Relaxed structures: Pt2NiCu5

The amount of Mn in Pt2NiCu5 was varied, by putting it in place of one Cu atom (site 3 of 6) in cells of 32 and 16 atoms. In each cell the atoms and the lattice relaxed.

Pt2NiCu5 (P-4m2), relaxed in PBEsol:
{"group": "P-4m2", "cell": {"a": 3.663, "c": 14.546}, "sites": [["Cu", "1b", 0.5, 0.5, 0], ["Cu", "1c", 0.5, 0.5, 0.5], ["Cu", "2f", 0.5, 0.5, 0.2475], ["Cu", "2g", 0, 0.5, 0.1241], ["Cu", "2g", 0, 0.5, 0.3737], ["Cu", "2g", 0, 0.5, 0.6256], ["Ni", "2g", 0, 0.5, 0.8763], ["Pt", "1a", 0, 0, 0], ["Pt", "1d", 0, 0, 0.5], ["Pt", "2e", 0, 0, 0.248]]}

Pt2NiCu5 (P-4m2), relaxed in HSE06:
{"group": "P-4m2", "cell": {"a": 3.706, "c": 14.7}, "sites": [["Cu", "1b", 0.5, 0.5, 0], ["Cu", "1c", 0.5, 0.5, 0.5], ["Cu", "2f", 0.5, 0.5, 0.2471], ["Cu", "2g", 0, 0.5, 0.1236], ["Cu", "2g", 0, 0.5, 0.3732], ["Cu", "2g", 0, 0.5, 0.6261], ["Ni", "2g", 0, 0.5, 0.8768], ["Pt", "1a", 0, 0, 0], ["Pt", "1d", 0, 0, 0.5], ["Pt", "2e", 0, 0, 0.2464]]}

Pt2NiCu5 (P-4m2), relaxed in HSE12s:
{"group": "P-4m2", "cell": {"a": 3.709, "c": 14.788}, "sites": [["Cu", "1b", 0.5, 0.5, 0], ["Cu", "1c", 0.5, 0.5, 0.5], ["Cu", "2f", 0.5, 0.5, 0.248], ["Cu", "2g", 0, 0.5, 0.1239], ["Cu", "2g", 0, 0.5, 0.3732], ["Cu", "2g", 0, 0.5, 0.6257], ["Ni", "2g", 0, 0.5, 0.8768], ["Pt", "1a", 0, 0, 0], ["Pt", "1d", 0, 0, 0.5], ["Pt", "2e", 0, 0, 0.246]]}

Mn substituting for Cu (site 3 of 6) in Pt2NiCu5 (P-4m2), 5% Mn, spin-polarized, relaxed in r2SCAN:
32
Lattice="-3.6867 3.6869 0 -3.6867 -3.6869 0 3.6867 0 14.7069" pbc="T T T"
Cu -1.843 -1.845 0.013
Pt -3.682 0 0.01
Pt -0.004 0 0.01
Cu -1.843 1.845 0.013
Cu -3.687 -1.843 1.833
Ni -5.53 0 1.817
Ni -1.843 0 1.818
Cu -3.687 1.843 1.833
Cu -1.843 -1.843 3.635
Pt -3.69 0 3.647
Pt 0.004 0 3.647
Cu -1.843 1.843 3.635
Cu -3.687 -1.843 5.483
Cu -5.53 0 5.499
Cu -1.843 0 5.474
Cu -3.687 1.843 5.483
Cu -1.843 -1.821 7.314
Pt -3.69 0 7.337
Pt 0.003 0 7.337
Cu -1.843 1.821 7.314
Cu 0 -1.843 9.193
Cu -1.843 0 9.207
Mn 1.843 0 9.209
Cu 0 1.843 9.193
Cu -1.843 -1.826 11.099
Pt -3.684 0 11.068
Pt -0.002 0 11.068
Cu -1.843 1.826 11.099
Ni 0 -1.843 12.907
Cu -1.843 0 12.909
Cu 1.843 0 12.887
Ni 0 1.843 12.907

Mn substituting for Cu (site 3 of 6) in Pt2NiCu5 (P-4m2), 5% Mn, spin-polarized, relaxed in PBEsol:
32
Lattice="-3.6645 3.6763 0 -3.6645 -3.6763 0 3.6645 0 14.5643" pbc="T T T"
Cu -1.832 -1.839 0.007
Pt -3.661 0 0.007
Pt -0.004 0 0.007
Cu -1.832 1.839 0.007
Cu -3.664 -1.838 1.81
Ni -5.497 0 1.798
Ni -1.832 0 1.805
Cu -3.664 1.838 1.81
Cu -1.832 -1.836 3.598
Pt -3.67 0 3.61
Pt 0.005 0 3.61
Cu -1.832 1.836 3.598
Cu -3.664 -1.838 5.433
Cu -5.497 0 5.444
Cu -1.832 0 5.426
Cu -3.664 1.838 5.433
Cu -1.832 -1.817 7.259
Pt -3.674 0 7.275
Pt 0.01 0 7.275
Cu -1.832 1.817 7.259
Cu 0 -1.838 9.109
Cu -1.832 0 9.122
Mn 1.832 0 9.122
Cu 0 1.838 9.109
Cu -1.832 -1.818 10.983
Pt -3.675 0 10.955
Pt 0.01 0 10.955
Cu -1.832 1.818 10.983
Ni 0 -1.838 12.773
Cu -1.832 0 12.779
Cu 1.832 0 12.766
Ni 0 1.838 12.773

Mn substituting for Cu (site 3 of 6) in Pt2NiCu5 (P-4m2), 10% Mn, spin-polarized, relaxed in r2SCAN:
16
Lattice="3.6974 0 0 0 3.6985 0 0 0 14.7171" pbc="T T T"
Pt 0 0 0.02
Cu 1.849 1.849 0.022
Ni 1.849 0 1.818
Cu 0 1.849 1.835
Pt 0 0 3.641
Cu 1.849 1.849 3.63
Cu 1.849 0 5.465
Cu 0 1.849 5.471
Pt 0 0 7.322
Cu 1.849 1.849 7.285
Mn 1.849 0 9.214
Cu 0 1.849 9.198
Pt 0 0 11.098
Cu 1.849 1.849 11.136
Cu 1.849 0 12.931
Ni 0 1.849 12.932

Mn substituting for Cu (site 3 of 6) in Pt2NiCu5 (P-4m2), 10% Mn, spin-polarized, relaxed in PBEsol:
16
Lattice="3.6652 0 0 0 3.6846 0 0 0 14.5928" pbc="T T T"
Pt 0 0 0.015
Cu 1.833 1.842 0.012
Ni 1.833 0 1.804
Cu 0 1.842 1.815
Pt 0 0 3.61
Cu 1.833 1.842 3.601
Cu 1.833 0 5.426
Cu 0 1.842 5.437
Pt 0 0 7.28
Cu 1.833 1.842 7.255
Mn 1.833 0 9.14
Cu 0 1.842 9.128
Pt 0 0 10.986
Cu 1.833 1.842 11.021
Cu 1.833 0 12.814
Ni 0 1.842 12.806

Mn substituting for Cu (site 3 of 6) in Pt2NiCu5 (P-4m2), 10% Mn, spin-polarized, relaxed in HSE06:
16
Lattice="3.7407 0 0 0 3.7459 0 0 0 14.88" pbc="T T T"
Pt 0 0 0.022
Cu 1.87 1.873 0.027
Ni 1.87 0 1.854
Cu 0 1.873 1.867
Pt 0 0 3.707
Cu 1.87 1.873 3.681
Cu 1.87 0 5.532
Cu 0 1.873 5.535
Cu 1.87 1.873 7.349
Pt 0 0 7.397
Mn 1.87 0 9.303
Cu 0 1.873 9.29
Pt 0 0 11.195
Cu 1.87 1.873 11.264
Cu 1.87 0 13.066
Ni 0 1.873 13.07

Mn substituting for Cu (site 3 of 6) in Pt2NiCu5 (P-4m2), 10% Mn, spin-polarized, relaxed in HSE12s:
16
Lattice="3.7465 0 0 0 3.758 0 0 0 14.9808" pbc="T T T"
Pt 0 0 0.024
Cu 1.873 1.879 0.031
Ni 1.873 0 1.875
Cu 0 1.879 1.885
Pt 0 0 3.747
Cu 1.873 1.879 3.712
Cu 1.873 0 5.568
Cu 0 1.879 5.573
Pt 0 0 7.441
Cu 1.873 1.879 7.385
Cu 0 1.879 9.349
Mn 1.873 0 9.357
Pt 0 0 11.26
Cu 1.873 1.879 11.345
Cu 1.873 0 13.156
Ni 0 1.879 13.158
